Computed properties of Y2Pd5Si2 (P4/mmm)

The starting structure is a calculated one from the Alexandria database (agm005568126).

Our DFT code relaxed the cell in r2SCAN, with our DFT code's soft PAW datasets, plane waves to 500 eV, Gaussian smearing of 0.1 eV. A copy was also relaxed with the hybrid HSE06 (our DFT code), PBEsol (our DFT code) and the machine-learned potential SevenNet-l3i5.

Computing times, on virtual CPUs of a shared AMD EPYC server
Method | k-points | One run
r2SCAN (our DFT code) | 8×8×4 | 52 s on 1 CPU
r2SCAN (VASP) | 8×8×4 | not given
PBEsol (our DFT code) | 8×8×4 | 36 s on 1 CPU
r2SCAN+rVV10 (our DFT code) | 8×8×4 | 30 s on 1 CPU
HSE06 (our DFT code) | 8×8×4 | 41 s on 6 CPUs
SevenNet-l3i5 | n/a | under 1 s on 1 CPU
One run is the wall time to compute the 9-atom cell from scratch, at fixed geometry with those k-points, plus any analysis of its bands, orbitals and charges, which differs between methods.

HSE06 tends to make a metal's bands too wide and its moments too large, so a GGA is often nearer to measurement. The density of states is a broadened average over interpolated bands, and can be 20% or more from the value at the Fermi level itself.

The crystal is tetragonal (P4/mmm). Its primitive cell in extended XYZ format, in Å:
9
Lattice="4.1352 0 0 0 4.1352 0 0 0 8.9749" pbc="T T T"
Si 2.068 2.068 3.32
Si 2.068 2.068 5.655
Y 0 0 0
Y 0 0 4.487
Pd 2.068 2.068 0
Pd 0 2.068 2.075
Pd 0 2.068 6.899
Pd 2.068 0 2.075
Pd 2.068 0 6.899

Property | r2SCAN | HSE06 | PBEsol | SevenNet-l3i5
Formation energy (eV/atom) | −0.987 | −1.122 | −0.988 | −0.941
Volume per atom (Å³) | 17.05 | 17.03 | 16.66 | 17.64
Bulk modulus (GPa) | 140 | 137 | 146 | 129
Density of states at E_F (states/eV per atom) | 0.32 | 0.26 | 0.33 | n/a
Shear modulus (GPa) | 59 | 60 | 62 | 39
Debye temperature from elasticity (K) | 346 | 347 | 354 | 283
Highest phonon at Γ (cm⁻¹) | n/a | n/a | 444 | 405

It has no band gap in r2SCAN. It has none in HSE06 either.

At 0 K, PBEsol finds no imaginary vibration at the zone centre.